Relaxed structures: Pb2ZnH6

In Pb2ZnH6, every Pb atom was replaced by Ge, Sr, Sn or Ba. Each began in the structure of Pb2ZnH6, and the atoms and the lattice relaxed within its symmetry.

Pb2ZnH6 (I4/mmm), unstable to distortion according to a learned potential, relaxed in PBEsol:
{"group": "I4/mmm", "cell": {"a": 3.535, "c": 16.203}, "sites": [["H", "4c", 0, 0.5, 0], ["H", "4d", 0, 0.5, 0.25], ["H", "4e", 0, 0, 0.3849], ["Pb", "4e", 0, 0, 0.1575], ["Zn", "2b", 0, 0, 0.5]]}

Ge2ZnH6 (I4/mmm), unstable to distortion according to a learned potential, relaxed in PBEsol:
{"group": "I4/mmm", "cell": {"a": 3.232, "c": 15.783}, "sites": [["Ge", "4e", 0, 0, 0.1702], ["H", "4c", 0, 0.5, 0], ["H", "4d", 0, 0.5, 0.25], ["H", "4e", 0, 0, 0.3747], ["Zn", "2b", 0, 0, 0.5]]}

Ba2ZnH6 (I4/mmm), held on the lattice of Pb2ZnH6, relaxed in PBEsol:
{"group": "I4/mmm", "cell": {"a": 3.535, "c": 16.203}, "sites": [["Ba", "4e", 0, 0, 0.1426], ["H", "4c", 0, 0.5, 0], ["H", "4d", 0, 0.5, 0.25], ["H", "4e", 0, 0, 0.3923], ["Zn", "2b", 0, 0, 0.5]]}
